Relaxed structures: MnGe4Se5

Films of MnGe4Se5 were cut with (100) or (110) faces. Each has the bulk's composition, and bare surfaces. The in-plane lattice was held at the bulk's, and all atoms relaxed.

The (100) surface of MnGe4Se5 (I4), 8.7 Å film, spin-polarized, relaxed in PBEsol (GPAW):
20
Lattice="8.7147 0 0 0 5.516 0 0 0 21.0032" pbc="T T F"
Se 0.822 5.426 6.609
Ge 0.672 2.804 6.766
Ge 7.141 0.019 7.533
Se 6.89 2.649 7.493
Se 4.355 5.458 8.267
Mn 4.457 2.712 8.48
Se 1.903 2.673 8.998
Ge 1.844 5.509 8.954
Se 7.802 5.431 10.089
Ge 7.834 2.704 10.194
Ge 5.238 5.462 10.809
Se 5.27 2.673 10.914
Ge 2.514 2.751 12.049
Se 2.454 5.431 12.005
Mn 8.615 5.47 12.523
Se 0.002 2.7 12.736
Ge 5.932 2.777 13.47
Se 6.183 5.407 13.51
Ge 3.685 0.046 14.237
Se 3.535 2.668 14.394

The (110) surface of MnGe4Se5 (I4), 12.3 Å film, spin-polarized, relaxed in PBEsol (GPAW):
20
Lattice="6.7513 0.0026 0 -2.2553 5.0339 0 0 0 24.0869" pbc="T T F"
Se -0.077 2.868 6.644
Ge 1.109 0.602 6.765
Se 3.353 1.39 7.74
Ge 1.955 3.898 7.731
Mn 5.626 2.473 8.946
Se 4.513 4.948 8.988
Ge 2.248 0.964 10.12
Se 1.097 3.403 10.136
Se 4.583 1.942 11.352
Ge 3.437 4.582 11.481
Ge -0.084 3.005 12.606
Se 1.123 0.392 12.735
Ge 3.408 1.484 13.967
Se 2.354 3.966 13.95
Se -1.073 2.446 15.099
Mn -2.222 5.002 15.141
Se 2.354 0.942 16.347
Ge 1.413 3.656 16.356
Ge 4.437 2.093 17.322
Se 3.535 4.487 17.443
